Relaxed structures: Ga4AlP4As

In Ga4AlP4As, a fraction x of the Ga atoms was replaced by In. Every composition used one cell of 10 atoms with 4 of these sites, and the atoms and the lattice relaxed.

Ga4AlP4As (Cm), relaxed in LDA (CP2K):
{"group": "Cm", "cell": {"a": 12.781, "b": 3.855, "c": 9.439, "beta": 119.5}, "sites": [["Al", "2a", 0.2941, 0.5, 0.1986], ["As", "2a", 0.4993, 0.5, 0.2497], ["Ga", "2a", 0.1052, 0.5, 0.4087], ["Ga", "2a", 0.2009, 0, 0.801], ["Ga", "2a", 0.4013, 0, 0.5995], ["Ga", "2a", 0.4985, 0.5, 0.9921], ["P", "2a", 0.1016, 0.5, 0.654], ["P", "2a", 0.1983, 0, 0.0482], ["P", "2a", 0.3018, 0.5, 0.4521], ["P", "2a", 0.3988, 0, 0.846]]}

InGa3AlP4As (Cm), relaxed in PBEsol (VASP):
{"group": "Cm", "cell": {"a": 13.039, "b": 3.939, "c": 9.645, "beta": 119.27}, "sites": [["Al", "2a", 0.2024, 0, 0.799], ["As", "2a", 0.4961, 0.5, 0.733], ["Ga", "2a", 0.1023, 0.5, 0.4096], ["Ga", "2a", 0.3028, 0.5, 0.2026], ["Ga", "2a", 0.3918, 0, 0.5821], ["In", "2a", 0.0009, 0, 0.0063], ["P", "2a", 0.1126, 0.5, 0.173], ["P", "2a", 0.2005, 0, 0.5518], ["P", "2a", 0.2895, 0.5, 0.9489], ["P", "2a", 0.4011, 0, 0.3436]]}

InGa3AlP4As (Cm), relaxed in LDA (CP2K):
{"group": "Cm", "cell": {"a": 12.954, "b": 3.912, "c": 9.58, "beta": 119.28}, "sites": [["Al", "2a", 0.2022, 0, 0.7991], ["As", "2a", 0.4964, 0.5, 0.733], ["Ga", "2a", 0.1023, 0.5, 0.4098], ["Ga", "2a", 0.3029, 0.5, 0.2024], ["Ga", "2a", 0.3918, 0, 0.5824], ["In", "2a", 0.0008, 0, 0.0061], ["P", "2a", 0.1126, 0.5, 0.173], ["P", "2a", 0.2006, 0, 0.5523], ["P", "2a", 0.2893, 0.5, 0.9484], ["P", "2a", 0.4011, 0, 0.3436]]}

In2Ga2AlP4As (Cm), relaxed in PBEsol (VASP):
{"group": "Cm", "cell": {"a": 13.259, "b": 3.99, "c": 9.799, "beta": 119.36}, "sites": [["Al", "2a", 0.2956, 0.5, 0.1991], ["As", "2a", 0.4933, 0.5, 0.2466], ["Ga", "2a", 0.1994, 0, 0.8066], ["Ga", "2a", 0.4013, 0, 0.5944], ["In", "2a", 0.1092, 0.5, 0.4185], ["In", "2a", 0.496, 0.5, 0.9833], ["P", "2a", 0.1016, 0.5, 0.6725], ["P", "2a", 0.2078, 0, 0.0544], ["P", "2a", 0.3114, 0.5, 0.4512], ["P", "2a", 0.3842, 0, 0.8233]]}

In2Ga2AlP4As (Cm), relaxed in LDA (CP2K):
{"group": "Cm", "cell": {"a": 13.172, "b": 3.963, "c": 9.733, "beta": 119.36}, "sites": [["Al", "2a", 0.2043, 0, 0.8009], ["As", "2a", 0.0071, 0, 0.7534], ["Ga", "2a", 0.0988, 0.5, 0.4057], ["Ga", "2a", 0.3006, 0.5, 0.1934], ["In", "2a", 0.0037, 0, 0.0163], ["In", "2a", 0.3909, 0, 0.5818], ["P", "2a", 0.1157, 0.5, 0.1766], ["P", "2a", 0.1887, 0, 0.5492], ["P", "2a", 0.2919, 0.5, 0.9452], ["P", "2a", 0.3984, 0, 0.3277]]}

In3GaAlP4As (Cm), relaxed in PBEsol (VASP):
{"group": "Cm", "cell": {"a": 13.488, "b": 4.056, "c": 9.945, "beta": 119.49}, "sites": [["Al", "2a", 0.2025, 0, 0.7924], ["As", "2a", 0.01, 0, 0.7574], ["Ga", "2a", 0.1011, 0.5, 0.4084], ["In", "2a", 0.0003, 0, 0.0132], ["In", "2a", 0.2994, 0.5, 0.1924], ["In", "2a", 0.3947, 0, 0.5921], ["P", "2a", 0.1038, 0.5, 0.1729], ["P", "2a", 0.191, 0, 0.546], ["P", "2a", 0.2892, 0.5, 0.9291], ["P", "2a", 0.408, 0, 0.3462]]}

In3GaAlP4As (Cm), relaxed in LDA (CP2K):
{"group": "Cm", "cell": {"a": 13.396, "b": 4.028, "c": 9.876, "beta": 119.48}, "sites": [["Al", "2a", 0.2976, 0.5, 0.2075], ["As", "2a", 0.4898, 0.5, 0.2427], ["Ga", "2a", 0.3987, 0, 0.5914], ["In", "2a", 0.1053, 0.5, 0.4078], ["In", "2a", 0.2007, 0, 0.8077], ["In", "2a", 0.4998, 0.5, 0.9871], ["P", "2a", 0.092, 0.5, 0.6538], ["P", "2a", 0.211, 0, 0.0713], ["P", "2a", 0.3089, 0.5, 0.4535], ["P", "2a", 0.3963, 0, 0.8271]]}

In4AlP4As (Cm), relaxed in r2SCAN (VASP):
{"group": "Cm", "cell": {"a": 13.744, "b": 4.134, "c": 10.133, "beta": 119.51}, "sites": [["Al", "2a", 0.2943, 0.5, 0.1995], ["As", "2a", 0.4871, 0.5, 0.2453], ["In", "2a", 0.0026, 0, 0.9965], ["In", "2a", 0.1006, 0.5, 0.4039], ["In", "2a", 0.2048, 0, 0.8109], ["In", "2a", 0.3988, 0, 0.5902], ["P", "2a", 0.1038, 0.5, 0.6574], ["P", "2a", 0.2095, 0, 0.0678], ["P", "2a", 0.2971, 0.5, 0.435], ["P", "2a", 0.4013, 0, 0.8435]]}

In4AlP4As (Cm), relaxed in PBEsol (VASP):
{"group": "Cm", "cell": {"a": 13.696, "b": 4.123, "c": 10.097, "beta": 119.53}, "sites": [["Al", "2a", 0.2939, 0.5, 0.1992], ["As", "2a", 0.4876, 0.5, 0.2454], ["In", "2a", 0.0024, 0, 0.996], ["In", "2a", 0.1009, 0.5, 0.4044], ["In", "2a", 0.2048, 0, 0.8108], ["In", "2a", 0.3989, 0, 0.5903], ["P", "2a", 0.1039, 0.5, 0.6577], ["P", "2a", 0.2091, 0, 0.0671], ["P", "2a", 0.2973, 0.5, 0.4359], ["P", "2a", 0.4012, 0, 0.8434]]}

In4AlP4As (Cm), relaxed in LDA (CP2K):
{"group": "Cm", "cell": {"a": 13.6, "b": 4.094, "c": 10.028, "beta": 119.52}, "sites": [["Al", "2a", 0.2941, 0.5, 0.1991], ["As", "2a", 0.4874, 0.5, 0.2454], ["In", "2a", 0.0025, 0, 0.9962], ["In", "2a", 0.101, 0.5, 0.4042], ["In", "2a", 0.2046, 0, 0.8108], ["In", "2a", 0.3988, 0, 0.5903], ["P", "2a", 0.1038, 0.5, 0.6575], ["P", "2a", 0.2093, 0, 0.0675], ["P", "2a", 0.2973, 0.5, 0.4354], ["P", "2a", 0.4011, 0, 0.8434]]}
